Relaxed structures: Ga2PSb

In Ga2PSb, every Ga atom was replaced by B or Al. Each began in the structure of Ga2PSb, and the atoms and the lattice relaxed within its symmetry.

Ga2PSb (R3m), relaxed in r2SCAN (our DFT code):
{"group": "R3m", "cell": {"a": 4.097, "c": 20.152}, "sites": [["Ga", "3a", 0, 0, 0.5069], ["Ga", "3a", 0, 0, 0.9923], ["P", "3a", 0, 0, 0.8754], ["Sb", "3a", 0, 0, 0.3754]]}

Ga2PSb (R3m), relaxed in optB86b-vdW (VASP):
{"group": "R3m", "cell": {"a": 4.116, "c": 20.252}, "sites": [["Ga", "3a", 0, 0, 0.5072], ["Ga", "3a", 0, 0, 0.992], ["P", "3a", 0, 0, 0.8752], ["Sb", "3a", 0, 0, 0.3756]]}

Ga2PSb (R3m), relaxed in revTPSS (VASP):
{"group": "R3m", "cell": {"a": 4.096, "c": 20.151}, "sites": [["Ga", "3a", 0, 0, 0.5069], ["Ga", "3a", 0, 0, 0.9923], ["P", "3a", 0, 0, 0.8752], ["Sb", "3a", 0, 0, 0.3756]]}

Ga2PSb (R3m), relaxed in MS-PBEl (VASP):
{"group": "R3m", "cell": {"a": 4.118, "c": 20.304}, "sites": [["Ga", "3a", 0, 0, 0.0075], ["Ga", "3a", 0, 0, 0.4936], ["P", "3a", 0, 0, 0.1244], ["Sb", "3a", 0, 0, 0.6245]]}

B2PSb (R3m), relaxed in r2SCAN (our DFT code):
{"group": "R3m", "cell": {"a": 3.468, "c": 17.063}, "sites": [["B", "3a", 0, 0, 0.0095], ["B", "3a", 0, 0, 0.4918], ["P", "3a", 0, 0, 0.1228], ["Sb", "3a", 0, 0, 0.6259]]}

B2PSb (R3m), relaxed in optB86b-vdW (VASP):
{"group": "R3m", "cell": {"a": 3.476, "c": 17.125}, "sites": [["B", "3a", 0, 0, 0.5085], ["B", "3a", 0, 0, 0.99], ["P", "3a", 0, 0, 0.8771], ["Sb", "3a", 0, 0, 0.3743]]}

B2PSb (R3m), relaxed in revTPSS (VASP):
{"group": "R3m", "cell": {"a": 3.459, "c": 17.074}, "sites": [["B", "3a", 0, 0, 0.5086], ["B", "3a", 0, 0, 0.9899], ["P", "3a", 0, 0, 0.877], ["Sb", "3a", 0, 0, 0.3745]]}

B2PSb (R3m), relaxed in MS-PBEl (VASP):
{"group": "R3m", "cell": {"a": 3.474, "c": 17.147}, "sites": [["B", "3a", 0, 0, 0.5086], ["B", "3a", 0, 0, 0.9899], ["P", "3a", 0, 0, 0.8772], ["Sb", "3a", 0, 0, 0.3743]]}

Al2PSb (R3m), relaxed in r2SCAN (our DFT code):
{"group": "R3m", "cell": {"a": 4.113, "c": 20.27}, "sites": [["Al", "3a", 0, 0, 0.5074], ["Al", "3a", 0, 0, 0.9918], ["P", "3a", 0, 0, 0.8746], ["Sb", "3a", 0, 0, 0.3762]]}

Al2PSb (R3m), relaxed in optB86b-vdW (VASP):
{"group": "R3m", "cell": {"a": 4.123, "c": 20.341}, "sites": [["Al", "3a", 0, 0, 0.5076], ["Al", "3a", 0, 0, 0.9915], ["P", "3a", 0, 0, 0.8745], ["Sb", "3a", 0, 0, 0.3764]]}

Al2PSb (R3m), relaxed in revTPSS (VASP):
{"group": "R3m", "cell": {"a": 4.112, "c": 20.295}, "sites": [["Al", "3a", 0, 0, 0.0085], ["Al", "3a", 0, 0, 0.4923], ["P", "3a", 0, 0, 0.1256], ["Sb", "3a", 0, 0, 0.6236]]}

Al2PSb (R3m), relaxed in MS-PBEl (VASP):
{"group": "R3m", "cell": {"a": 4.133, "c": 20.399}, "sites": [["Al", "3a", 0, 0, 0.0084], ["Al", "3a", 0, 0, 0.4925], ["P", "3a", 0, 0, 0.1253], ["Sb", "3a", 0, 0, 0.6238]]}

Al2PSb (R3m), held on the lattice of Ga2PSb, relaxed in r2SCAN (our DFT code):
{"group": "R3m", "cell": {"a": 4.097, "c": 20.153}, "sites": [["Al", "3a", 0, 0, 0.5075], ["Al", "3a", 0, 0, 0.9918], ["P", "3a", 0, 0, 0.8744], ["Sb", "3a", 0, 0, 0.3763]]}

Al2PSb (R3m), held on the lattice of Ga2PSb, relaxed in PBEsol (our DFT code):
{"group": "R3m", "cell": {"a": 4.083, "c": 20.098}, "sites": [["Al", "3a", 0, 0, 0.5077], ["Al", "3a", 0, 0, 0.9916], ["P", "3a", 0, 0, 0.8741], ["Sb", "3a", 0, 0, 0.3765]]}

Al2PSb (R3m), held on the lattice of Ga2PSb, relaxed in optB86b-vdW (VASP):
{"group": "R3m", "cell": {"a": 4.116, "c": 20.252}, "sites": [["Al", "3a", 0, 0, 0.5077], ["Al", "3a", 0, 0, 0.9915], ["P", "3a", 0, 0, 0.8744], ["Sb", "3a", 0, 0, 0.3764]]}

Al2PSb (R3m), held on the lattice of Ga2PSb, relaxed in revTPSS (VASP):
{"group": "R3m", "cell": {"a": 4.096, "c": 20.152}, "sites": [["Al", "3a", 0, 0, 0.5079], ["Al", "3a", 0, 0, 0.9915], ["P", "3a", 0, 0, 0.8742], ["Sb", "3a", 0, 0, 0.3765]]}

Al2PSb (R3m), held on the lattice of Ga2PSb, relaxed in MS-PBEl (VASP):
{"group": "R3m", "cell": {"a": 4.118, "c": 20.31}, "sites": [["Al", "3a", 0, 0, 0.0085], ["Al", "3a", 0, 0, 0.4924], ["P", "3a", 0, 0, 0.1254], ["Sb", "3a", 0, 0, 0.6237]]}
